Relaxed structures: PdPt3Ge2

One point defect at a time was put into PdPt3Ge2: Pd-on-Ge antisite (next to 4 Pd and 5 Pt); Pt vacancy (site 1 of 3); Pt vacancy (site 3 of 3). The perfect cell has 24 atoms. Its lattice was held, and the atoms relaxed.

A neutral Pd-on-Ge antisite (next to 4 Pd and 5 Pt) in PdPt3Ge2 (Pmc21), 24-atom cell, relaxed in r2SCAN:
24
Lattice="-7.4661 0 0 3.733 0 6.5924 0 7.5792 0" pbc="T T T"
Pd -3.709 0.482 0.175
Pd -0.024 0.482 0.175
Pt -3.849 5.088 0.691
Pt 0.116 5.088 0.691
Ge -3.605 2.761 1.245
Ge -0.128 2.761 1.245
Ge -1.867 6.567 1.28
Ge -5.6 6.726 1.546
Pt -5.6 1.551 2.077
Pt -1.867 1.249 2.18
Pt -1.867 4.529 2.7
Pt -5.6 4.595 2.927
Pd -3.707 6.903 3.264
Pd -0.026 6.903 3.264
Pt -3.707 2.595 3.852
Pt -0.026 2.595 3.852
Pd 1.867 0.87 4.691
Ge -1.867 1.035 4.654
Ge -3.581 4.826 4.664
Ge -0.152 4.826 4.664
Pt 1.867 5.967 5.457
Pt -1.867 6.395 5.533
Pt 1.867 3.186 6.016
Pt -1.867 2.973 6.129

A neutral Pd-on-Ge antisite (next to 4 Pd and 5 Pt) in PdPt3Ge2 (Pmc21), 24-atom cell, relaxed in PBEsol:
24
Lattice="-7.335 0 0 3.6675 0 6.5737 0 7.5981 0" pbc="T T T"
Pd -3.642 0.489 0.173
Pd -0.026 0.489 0.173
Pt -3.796 5.101 0.707
Pt 0.128 5.101 0.707
Ge -3.479 2.768 1.201
Ge -0.189 2.768 1.201
Ge -1.834 6.567 1.302
Ge -5.501 6.776 1.585
Pt -5.501 1.601 2.042
Pt -1.834 1.202 2.206
Pt -1.834 4.506 2.682
Pt -5.501 4.572 2.925
Pd -3.638 6.897 3.295
Pd -0.03 6.897 3.295
Pt -3.624 2.591 3.813
Pt -0.044 2.591 3.813
Pd 1.834 0.899 4.664
Ge -1.834 1.023 4.688
Ge -3.513 4.811 4.672
Ge -0.155 4.811 4.672
Pt 1.834 6.038 5.449
Pt -1.834 6.404 5.539
Pt 1.834 3.261 5.869
Pt -1.834 3.013 6.095

A neutral Pt vacancy (site 1 of 3) in PdPt3Ge2 (Pmc21), 24-atom cell, relaxed in r2SCAN:
23
Lattice="-7.4661 0 0 3.733 0 6.5924 0 7.5792 0" pbc="T T T"
Pd 0 0.863 0.006
Pt 0 4.938 0.561
Pt -3.733 5.088 0.696
Ge -3.733 2.771 1.344
Ge -5.663 6.57 1.393
Ge -1.803 6.57 1.393
Ge 0 2.817 1.698
Pt -5.608 1.289 2.197
Pt -1.858 1.289 2.197
Pt -5.702 4.517 2.852
Pt -1.764 4.517 2.852
Pd -3.733 6.896 3.288
Pd 0 6.955 3.418
Pt -3.733 2.509 3.89
Ge -3.733 4.793 4.645
Ge -1.835 0.976 4.655
Ge 1.835 0.976 4.655
Ge 0 4.578 4.684
Pt -1.868 6.275 5.499
Pt 1.868 6.275 5.499
Pt -1.716 3.098 5.903
Pt 1.716 3.098 5.903
Pd 0 0.761 6.437

A neutral Pt vacancy (site 1 of 3) in PdPt3Ge2 (Pmc21), 24-atom cell, relaxed in PBEsol:
23
Lattice="-7.335 0 0 3.6675 0 6.5737 0 7.5981 0" pbc="T T T"
Pt 0 4.954 0.509
Pt -3.668 5.124 0.689
Ge -3.668 2.817 1.393
Ge -5.582 6.622 1.369
Ge -1.753 6.622 1.369
Ge 0 2.838 1.641
Pt -5.515 1.308 2.207
Pt -1.82 1.308 2.207
Pt -5.602 4.53 2.808
Pt -1.733 4.53 2.808
Pd -3.668 6.942 3.269
Pd 0 6.951 3.373
Pt -3.668 2.504 3.933
Ge -3.668 4.813 4.576
Ge -1.753 0.979 4.656
Ge 1.753 0.979 4.656
Ge 0 4.547 4.665
Pt -1.821 6.284 5.45
Pt 1.821 6.284 5.45
Pt -1.683 3.076 5.952
Pt 1.683 3.076 5.952
Pd 0 0.722 6.522
Pd -3.668 0.829 6.572

A neutral Pt vacancy (site 3 of 3) in PdPt3Ge2 (Pmc21), 24-atom cell, relaxed in r2SCAN:
23
Lattice="-7.4661 0 0 3.733 0 6.5924 0 7.5792 0" pbc="T T T"
Pt -3.751 5.07 0.603
Pt 0.018 5.07 0.603
Ge -1.867 6.58 1.347
Ge -3.762 2.804 1.421
Ge 0.029 2.804 1.421
Ge -5.6 6.58 1.405
Pt -1.867 1.312 2.105
Pt -5.6 1.264 2.214
Pt -1.867 4.435 2.701
Pt -5.6 4.533 2.864
Pd -3.695 6.862 3.255
Pd -0.038 6.862 3.255
Pt -3.74 2.486 3.949
Pt 0.007 2.486 3.949
Ge -1.867 0.981 4.651
Ge -3.724 4.783 4.682
Ge -0.009 4.783 4.682
Ge 1.867 1.1 4.778
Pt -1.867 6.298 5.468
Pt 1.867 6.319 5.451
Pt -1.867 3.047 6.098
Pd 0.02 0.741 6.577
Pd 3.713 0.741 6.577

A neutral Pt vacancy (site 3 of 3) in PdPt3Ge2 (Pmc21), 24-atom cell, relaxed in PBEsol:
23
Lattice="-7.335 0 0 3.6675 0 6.5737 0 7.5981 0" pbc="T T T"
Pd -3.669 0.722 0.004
Pd 0.002 0.722 0.004
Pt -3.68 5.085 0.598
Pt 0.013 5.085 0.598
Ge -3.699 2.817 1.393
Ge 0.031 2.817 1.393
Ge -5.501 6.613 1.41
Ge -1.834 6.609 1.362
Pt -1.834 1.317 2.099
Pt -5.501 1.268 2.22
Pt -1.834 4.444 2.697
Pt -5.501 4.527 2.823
Pd -3.634 6.887 3.264
Pd -0.034 6.887 3.264
Pt -3.672 2.495 3.927
Pt 0.005 2.495 3.927
Ge -1.834 0.968 4.64
Ge -3.665 4.787 4.659
Ge -0.003 4.787 4.659
Ge 1.834 1.1 4.793
Pt 1.834 6.342 5.441
Pt -1.834 6.311 5.455
Pt -1.834 3.072 6.053
